KB2TaO6 (R-3)

This crystal was modelled from KB2SbO6 (R-3) by replacing Sb by Ta.

Structure relaxed by r2SCAN in our DFT code. Also run on that structure: the hybrid HSE06 (VASP). Relaxed separately: PBEsol (our DFT code) and the machine-learned potential SevenNet-l3i5.

Computing times, on virtual CPUs of a shared AMD EPYC server
Method | k-points | One run
r2SCAN (our DFT code) | 6×6×6 | 39 s on 1 CPU
PBEsol (our DFT code) | 6×6×6 | 28 s on 1 CPU
r2SCAN+D3(BJ) (our DFT code) | 6×6×6 | 54 s on 1 CPU
TASK (VASP) | 6×6×6 | not given
HSE06 (VASP) | 3×3×3 | not given
DD-r2SCANH (our DFT code) | 3×3×3 | 48 s on 1 CPU
HSE06+BSE (VASP) | 6×6×6 | not given
SevenNet-l3i5 | n/a | under 1 s on 1 CPU
One run is the wall time to compute the 10-atom cell from scratch, at fixed geometry with those k-points, plus any analysis of its bands, orbitals and charges, which differs between methods. One run of DD-r2SCANH (our DFT code) leaves out the run for its permittivity. The time of a method with +BSE in its name includes its semilocal bands and screening, but not the run whose gap it borrows.

The crystal is trigonal (R-3). Its primitive cell in POSCAR format:
KB2TaO6
1.0
-2.5319 4.3854 0
2.5319 4.3854 0
-2.5319 -1.4618 -5.6425
B O K Ta
2 6 1 1
Direct
0.7664 0.4672 0.7008
0.2336 0.5328 0.2992
0.6663 0.2623 0.7034
0.3337 0.7377 0.2966
0.0715 0.3697 0.7034
0.9285 0.6303 0.2966
0.5588 0.7749 0.7034
0.4412 0.2251 0.2966
0 0 0
0.5 0 0.5

Ta has 6 O at 1.97 Å.

Band gap (eV): r2SCAN gives 3.98, HSE06 gives 5.10, PBEsol gives 3.48
Formation energy (eV/atom): r2SCAN gives −2.770, PBEsol gives −2.612, SevenNet-l3i5 gives −2.587
Volume per atom (Å³): r2SCAN gives 12.53, PBEsol gives 12.58, SevenNet-l3i5 gives 13.17
Mean static permittivity: r2SCAN gives 10.0, PBEsol gives 10.6
Bulk modulus (GPa): PBEsol gives 53, SevenNet-l3i5 gives 47
Harmonic-mean electron mass (m_e): r2SCAN gives 1.055, PBEsol gives 0.991

In r2SCAN the gap is direct; the valence edge is mainly O p; the conduction edge is mainly Ta d and B p. The hybrid DD-r2SCANH in our DFT code disagrees on the band gap, giving 6.89 eV. Excitons were added by the Bethe-Salpeter equation (HSE06+BSE, in VASP), on r2SCAN bands moved rigidly to the gap of HSE06. In tests, such excitons' binding energies lay 10 to 90% above those of published calculations. The ions are held still. In a polar crystal their screening weakens the real binding, at times severalfold if it is well under 1 eV. The equation's k-mesh and limited bands can put its refractive index 5% off, or 10% near the absorption edge. HSE06's gap is often 1 to 3 eV too narrow in a wide-gap crystal, and about 1 eV in a thin film, which puts the excitons too low by as much, and an index up to 15% too high. In HSE06+BSE, the lowest direct exciton's binding energy is 1.36 eV, the lowest bright exciton's energy is 4.24 eV and the mean refractive index at 589 nm is 1.88. The binding energy counts from the smallest direct gap, and that exciton is dark or weak.

At 0 K, r2SCAN finds no imaginary vibration at the zone centre.